Computed properties of Ga3PAsSb (Cm)

This crystal was derived from In3PAsSb (Cm; itself made from InP by substitution) by replacing In by Ga.

How was it computed?
PBE: plane-wave DFT (VASP), gave the structure
PET-OMat-S: machine-learned potential, relaxed for itself

Computing times, on virtual CPUs of a shared server
Method | k-points | One run
PBE (VASP) | 6×6×4 | 3.7 min on 6 CPUs
PET-OMat-S | n/a | under 1 s on 1 CPU
One run is the wall time to compute the 12-atom cell from scratch, at fixed geometry with those k-points, plus any analysis of its bands, orbitals and charges, which differs between methods.

The formation energy's elemental references include orthorhombic P.

What does the calculation predict?
Method | Formation energy (eV/atom) | Volume per atom (Å³) | Bulk modulus (GPa)
PBE | −0.252 | 24.77 | n/a
PET-OMat-S | −0.245 | 24.83 | 56

It has no band gap in PBE.

What is known of its stability?
At 0 K, PET-OMat-S finds no imaginary vibration in a supercell of 24 atoms.

Where are the atoms?
The crystal is monoclinic (Cm). Its primitive cell in POSCAR format:
Ga3PAsSb
1.0
10.7095 -2.0618 -0.0124
10.7095 2.0618 -0.0124
-2.3877 0 6.7344
P As Ga Sb
2 2 6 2
Direct
0.8773 0.8773 0.8751
0.5414 0.5414 0.2082
0.2067 0.2067 0.5441
0.0403 0.0403 0.7077
0 0 0.0075
0.5062 0.5062 0.4985
0.3333 0.3333 0.6862
0.1612 0.1612 0.8174
0.837 0.837 0.1467
0.6625 0.6625 0.3408
0.3768 0.3768 0.378
0.7074 0.7074 0.0396